Relaxed structures: FeCu3

In FeCu3, every Fe atom was replaced by Ti or Ta. Each began in the structure of FeCu3, and the atoms and the lattice relaxed within its symmetry.

FeCu3 (P4/mmm), spin-polarized, relaxed in PBEsol (our DFT code):
{"group": "P4/mmm", "cell": {"a": 3.531, "c": 3.679}, "sites": [["Cu", "1c", 0.5, 0.5, 0], ["Cu", "2e", 0, 0.5, 0.5], ["Fe", "1a", 0, 0, 0]]}

FeCu3 (P4/mmm), spin-polarized, relaxed in LDA (VASP):
{"group": "P4/mmm", "cell": {"a": 3.493, "c": 3.617}, "sites": [["Cu", "1c", 0.5, 0.5, 0], ["Cu", "2e", 0, 0.5, 0.5], ["Fe", "1a", 0, 0, 0]]}

FeCu3 (P4/mmm), spin-polarized, relaxed in r2SCAN (our DFT code):
{"group": "P4/mmm", "cell": {"a": 3.541, "c": 3.767}, "sites": [["Cu", "1c", 0.5, 0.5, 0], ["Cu", "2e", 0, 0.5, 0.5], ["Fe", "1a", 0, 0, 0]]}

FeCu3 (P4/mmm), spin-polarized, relaxed in TM (VASP):
{"group": "P4/mmm", "cell": {"a": 3.525, "c": 3.716}, "sites": [["Cu", "1c", 0.5, 0.5, 0], ["Cu", "2e", 0, 0.5, 0.5], ["Fe", "1a", 0, 0, 0]]}

FeCu3 (P4/mmm), spin-polarized, relaxed in HSE06 (our DFT code):
{"group": "P4/mmm", "cell": {"a": 3.608, "c": 3.876}, "sites": [["Cu", "1c", 0.5, 0.5, 0], ["Cu", "2e", 0, 0.5, 0.5], ["Fe", "1a", 0, 0, 0]]}

TiCu3 (P4/mmm), spin-polarized, relaxed in PBEsol (our DFT code):
{"group": "P4/mmm", "cell": {"a": 3.723, "c": 3.703}, "sites": [["Cu", "1c", 0.5, 0.5, 0], ["Cu", "2e", 0, 0.5, 0.5], ["Ti", "1a", 0, 0, 0]]}

TaCu3 (P4/mmm), unstable to distortion according to a learned potential, relaxed in PBEsol (our DFT code):
{"group": "P4/mmm", "cell": {"a": 3.711, "c": 3.867}, "sites": [["Cu", "1c", 0.5, 0.5, 0], ["Cu", "2e", 0, 0.5, 0.5], ["Ta", "1a", 0, 0, 0]]}

TaCu3 (P4/mmm), unstable to distortion according to a learned potential, relaxed in LDA (VASP):
{"group": "P4/mmm", "cell": {"a": 3.679, "c": 3.839}, "sites": [["Cu", "1c", 0.5, 0.5, 0], ["Cu", "2e", 0, 0.5, 0.5], ["Ta", "1a", 0, 0, 0]]}

TaCu3 (P4/mmm), unstable to distortion according to a learned potential, relaxed in r2SCAN (our DFT code):
{"group": "P4/mmm", "cell": {"a": 3.717, "c": 3.905}, "sites": [["Cu", "1c", 0.5, 0.5, 0], ["Cu", "2e", 0, 0.5, 0.5], ["Ta", "1a", 0, 0, 0]]}

TaCu3 (P4/mmm), unstable to distortion according to a learned potential, relaxed in TM (VASP):
{"group": "P4/mmm", "cell": {"a": 3.715, "c": 3.861}, "sites": [["Cu", "1c", 0.5, 0.5, 0], ["Cu", "2e", 0, 0.5, 0.5], ["Ta", "1a", 0, 0, 0]]}

TaCu3 (P4/mmm), unstable to distortion according to a learned potential, relaxed in HSE06 (our DFT code):
{"group": "P4/mmm", "cell": {"a": 3.728, "c": 3.988}, "sites": [["Cu", "1c", 0.5, 0.5, 0], ["Cu", "2e", 0, 0.5, 0.5], ["Ta", "1a", 0, 0, 0]]}

TaCu3 (P4/mmm), held on the lattice of FeCu3, relaxed in PBEsol (our DFT code):
{"group": "P4/mmm", "cell": {"a": 3.531, "c": 3.679}, "sites": [["Cu", "1c", 0.5, 0.5, 0], ["Cu", "2e", 0, 0.5, 0.5], ["Ta", "1a", 0, 0, 0]]}

TaCu3 (P4/mmm), held on the lattice of FeCu3, relaxed in LDA (VASP):
{"group": "P4/mmm", "cell": {"a": 3.493, "c": 3.617}, "sites": [["Cu", "1c", 0.5, 0.5, 0], ["Cu", "2e", 0, 0.5, 0.5], ["Ta", "1a", 0, 0, 0]]}

TaCu3 (P4/mmm), held on the lattice of FeCu3, relaxed in r2SCAN (our DFT code):
{"group": "P4/mmm", "cell": {"a": 3.541, "c": 3.766}, "sites": [["Cu", "1c", 0.5, 0.5, 0], ["Cu", "2e", 0, 0.5, 0.5], ["Ta", "1a", 0, 0, 0]]}

TaCu3 (P4/mmm), held on the lattice of FeCu3, relaxed in TM (VASP):
{"group": "P4/mmm", "cell": {"a": 3.525, "c": 3.717}, "sites": [["Cu", "1c", 0.5, 0.5, 0], ["Cu", "2e", 0, 0.5, 0.5], ["Ta", "1a", 0, 0, 0]]}

TaCu3 (P4/mmm), held on the lattice of FeCu3, relaxed in HSE06 (our DFT code):
{"group": "P4/mmm", "cell": {"a": 3.608, "c": 3.875}, "sites": [["Cu", "1c", 0.5, 0.5, 0], ["Cu", "2e", 0, 0.5, 0.5], ["Ta", "1a", 0, 0, 0]]}
